AlMnNi2C (P4/mmm)

This crystal was built from MgFeNi2C (P4/mmm) by replacing Mg by Al, then replacing Fe by Mn.

The geometry is from r2SCAN (our DFT code, 500 eV cutoff) under symmetry constraints. Values from the hybrid HSE06 (our DFT code) and PBEsol (our DFT code) follow a separate relaxation.

Computing times, on virtual CPUs of a shared AMD EPYC server
Method | k-points | One run
r2SCAN (our DFT code) | 10×10×10 | 82 s on 1 CPU
PBEsol (our DFT code) | 10×10×10 | 55 s on 1 CPU
r2SCAN (our DFT code, second run) | 10×10×10 | 44 s on 1 CPU
HSE06 (our DFT code) | 8×8×8 | 68 s on 6 CPUs
RPA@PBEsol (VASP) | n/a | not given
PBEsol+DMFT (w2dynamics) | 16×16×16 | not given
One run is the wall time to compute the 5-atom cell from scratch, at fixed geometry with those k-points, plus any analysis of its bands, orbitals and charges, which differs between methods. The RPA's time for a cell covers about twenty starts of its program, on the primitive cell and several k-meshes, which count as one run. DMFT's k-points and times are for primitive cells, which can have fewer atoms, and one run covers its bands and all the iterations of its loop.

r2SCAN tends to overstate a metal's moments. The formation energy's elemental references include diamond-cubic C and antiferromagnetic fcc Mn. HSE06 tends to make a metal's bands too wide and its moments too large, so a GGA is often nearer to measurement. The density of states is a broadened average over interpolated bands, and can be 20% or more from the value at the Fermi level itself. The spins were started parallel, and another order may lie lower.

data_AlMnNi2C
_symmetry_space_group_name_H-M 'P4/mmm'
_symmetry_Int_Tables_number 123
_cell_length_a 3.791
_cell_length_b 3.791
_cell_length_c 3.814
_cell_angle_alpha 90
_cell_angle_beta 90
_cell_angle_gamma 90
loop_
_atom_site_label
_atom_site_fract_x
_atom_site_fract_y
_atom_site_fract_z
C1 0.5 0.5 0.5
Al1 0 0 0
Mn1 0.5 0.5 0
Ni1 0 0.5 0.5

Formation energy (eV/atom): r2SCAN gives −0.181, HSE06 gives −0.086, PBEsol gives −0.269
Spin moment per atom (μB): r2SCAN gives 0.51, HSE06 gives 0.60, PBEsol gives 0.03
Volume per atom (Å³): r2SCAN gives 10.96, HSE06 gives 11.21, PBEsol gives 10.33
Bulk modulus (GPa): PBEsol gives 235
Density of states at E_F (states/eV per atom): r2SCAN gives 0.52, HSE06 gives 0.30, PBEsol gives 0.33
Shear modulus (GPa): PBEsol gives 121

It has no band gap in r2SCAN, and the states at the Fermi level are mainly Ni d and Mn d. It has none in HSE06 either. Dynamical mean-field theory (PBEsol+DMFT in w2dynamics; U = 6 eV and J = 0.76 eV on Mn d; U = 8.5 eV and J = 0.93 eV on Ni d) describes the paramagnet at 600 K. Such results depend on U and J. The paramagnet is a Fermi liquid. It has a mass enhancement of 2.1 and unscreened d moments of up to 1.0 μB.

At 0 K, the machine-learned potential PET-OMat-S finds no imaginary vibration in a supercell of 40 atoms. The RPA's numerical error is about 5 meV per atom in a crystal with a clear gap and 15 in one without (40 in a magnetic metal), or at times three times that, so it doesn't resolve smaller differences. Its formation energies count from magnetic elements whose own energies can be 0.1 to 0.2 eV per atom off. In RPA@PBEsol (VASP), at the r2SCAN geometry and so with some strain energy, this crystal's formation energy from the elements is −0.183 eV/atom.